Tetragonal ZrAuIn2 from first principles

This crystal was derived from ZrAgIn2 (P4/mmm) by replacing Ag by Au.

We optimised the atoms and lattice with plane-wave r2SCAN in our DFT code, keeping the symmetry. We then ran RPA@r2SCAN (VASP) on the result. For comparison we relaxed it with the hybrid HSE06 (our DFT code) and PBEsol (our DFT code).

Computing times, on virtual CPUs of a shared AMD EPYC server
Method | k-points | One run
r2SCAN (our DFT code) | 8×8×9 | 31 s on 1 CPU
r2SCAN (GPAW) | 8×8×9 | not given
PBEsol (our DFT code) | 8×8×9 | 22 s on 1 CPU
TM (VASP) | 8×8×9 | not given
LAK (VASP) | 8×8×9 | not given
HSE06 (our DFT code) | 7×7×7 | 46 s on 2 CPUs
RPA@r2SCAN (VASP) | n/a | not given
One run is the wall time to compute the 4-atom cell from scratch, at fixed geometry with those k-points, plus any analysis of its bands, orbitals and charges, which differs between methods. The RPA's time for a cell covers about twenty starts of its program, on the primitive cell and several k-meshes, which count as one run.

The RPA's numerical error is about 5 meV per atom in a crystal with a clear gap and 15 in one without, or at times three times that, so it doesn't resolve smaller differences. The Fermi velocity is from interpolated bands, which at times puts it 10 to 20% too low. HSE06 tends to make a metal's bands too wide and its moments too large, so a GGA is often nearer to measurement. The density of states is a broadened average over interpolated bands, and can be 20% or more from the value at the Fermi level itself.

The crystal is tetragonal, P4/mmm (No. 123), with a = 4.405 Å, c = 4.240 Å. Its sites are Zr 1a (0, 0, 0); Au 1c (1/2, 1/2, 0); In 2e (0, 1/2, 1/2).

Property | r2SCAN | HSE06 | PBEsol | RPA@r2SCAN
Formation energy (eV/atom) | −0.452 | −0.436 | −0.428 | −0.425
Volume per atom (Å³) | 20.57 | 20.56 | 20.05 | n/a
Bulk modulus (GPa) | n/a | 106 | 112 | n/a
Density of states at E_F (states/eV per atom) | 0.39 | 0.32 | 0.41 | n/a
Shear modulus (GPa) | n/a | 49 | 50 | n/a
Debye temperature from elasticity (K) | n/a | 263 | 264 | n/a
Highest phonon at Γ (cm⁻¹) | 199 | 200 | 201 | n/a
Mean Fermi velocity (10⁵ m/s) | 6.1 | 7.2 | 5.8 | n/a

It has no band gap in r2SCAN. It has none in HSE06 either.

At 0 K, r2SCAN finds no imaginary vibration at the zone centre.